Monoclinic Ca2ZnCdAs2 from first principles

Ca2ZnCdAs2 was built from CaZnP (C2/m) by making a 2 + 2 superlattice of Zn and Cd (100) planes (on the ordered crystal's own axes), then replacing P by As.

Method
HSE06: hybrid DFT (VASP), gave the structure
r2SCAN: meta-GGA DFT (VASP), relaxed for itself
MACE-MPA-0: machine-learned potential, relaxed for itself
TASK: meta-GGA DFT (GPAW), at the HSE06 geometry

Computing times, on virtual CPUs of a shared Intel Xeon server
Method | k-points | One run
HSE06 (VASP) | 3×2×2 | not given
r2SCAN (VASP) | 6×4×3 | not given
TASK (GPAW, second run) | 6×4×3 | 11 min on 2 CPUs
r2SCAN0 (VASP) | 3×2×2 | not given
MACE-MPA-0 | n/a | under 1 s on 1 CPU
One run is the wall time to compute the 12-atom cell from scratch, at fixed geometry with those k-points, plus any analysis of its bands, orbitals and charges, which differs between methods. Semilocal runs correct the energies, forces and stresses of HSE06 (VASP) for a coarse k-mesh, and a single run's time leaves them out.

TASK is a meta-GGA for band gaps, whose exchange depends strongly on the kinetic energy density, with LDA correlation. The HSE06 k-mesh is coarse, which can put its gap about 0.1 eV off.

Structure
The crystal is monoclinic, P2/m (No. 10), with a = 6.921 Å, b = 4.265 Å, c = 10.191 Å, β = 101.0°. Its sites are As 2m (0.743, 0, 0.1706), 2n (0.273, 1/2, 0.3176); Ca 2m (0.298, 0, 0.1183), 2n (0.298, 1/2, 0.6232); Cd 2m (0.071, 0, 0.3809); Zn 2n (0.062, 1/2, 0.8866).

Stability
At 0 K, MACE-MPA-0 finds no imaginary vibration in a supercell of 48 atoms.

Properties
Property | Method and value
Band gap (eV) | HSE06 gives 1.03, r2SCAN gives 0.81, TASK gives 1.47
Formation energy (eV/atom) | HSE06 gives −0.812, r2SCAN gives −0.865, MACE-MPA-0 gives −0.715
Volume per atom (Å³) | HSE06 gives 24.61, r2SCAN gives 24.37, MACE-MPA-0 gives 24.90
Bulk modulus (GPa) | MACE-MPA-0 gives 45
Harmonic-mean electron mass (m_e) | r2SCAN gives 0.316
Harmonic-mean hole mass (m_e) | r2SCAN gives 0.59

In HSE06 the gap is indirect; the valence edge is mainly As p and Ca d.